Crystal record: AuAgO (F-43m)

AuAgO was built from NaLiO (F-43m; itself made from Li2O by substitution) by replacing Li by Ag, then replacing Na by Au.

We optimised the atoms and lattice with plane-wave PBE in VASP, keeping the symmetry. We then ran rSCAN (GPAW) on the result. For comparison we relaxed it with the machine-learned potential SevenNet-0.

Computing times, on virtual CPUs of a shared server
Method | k-points | One run
PBE (VASP) | 11×11×11 | not given
rSCAN (GPAW) | 11×11×11 | 5.6 min on 2 CPUs
HSE06 (VASP) | 6×6×6 | not given
SevenNet-0 | n/a | under 1 s on 1 CPU
One run is the wall time to compute the 3-atom cell from scratch, at fixed geometry with those k-points, plus any analysis of its bands, orbitals and charges, which differs between methods.

A machine-learned potential finds that this structure, once disturbed, distorts and gains at least 399 meV per atom. The density of states is a broadened average over interpolated bands, and can be 20% or more from the value at the Fermi level itself. The Fermi velocity is from interpolated bands, which at times puts it 10 to 20% too low.

Property | Method and value
Formation energy (eV/atom) | PBE gives 0.453, SevenNet-0 gives 0.326
Volume per atom (Å³) | PBE gives 16.39, SevenNet-0 gives 15.96
Density of states at E_F (states/eV per atom) | PBE gives 0.97, rSCAN gives 0.77
Highest phonon at Γ (cm⁻¹) | PBE gives 77, SevenNet-0 gives 109
Mean Fermi velocity (10⁵ m/s) | PBE gives 1.4, rSCAN gives 1.4

It has no band gap in PBE, and the states at the Fermi level are mainly O p and Au d.

At 0 K, PBE finds it unstable, with imaginary vibration at the zone centre (down to 297i cm⁻¹). In PBE it is unstable against its elements.

The crystal is cubic (F-43m). Its primitive cell in JSON:
{"lattice_angstrom": [[0.0, 2.9075, 2.9075], [2.9075, 0.0, 2.9075], [2.9075, 2.9075, 0.0]], "species": ["Ag", "O", "Au"], "fractional": [[0.25, 0.25, 0.25], [0.0, 0.0, 0.0], [0.75, 0.75, 0.75]]}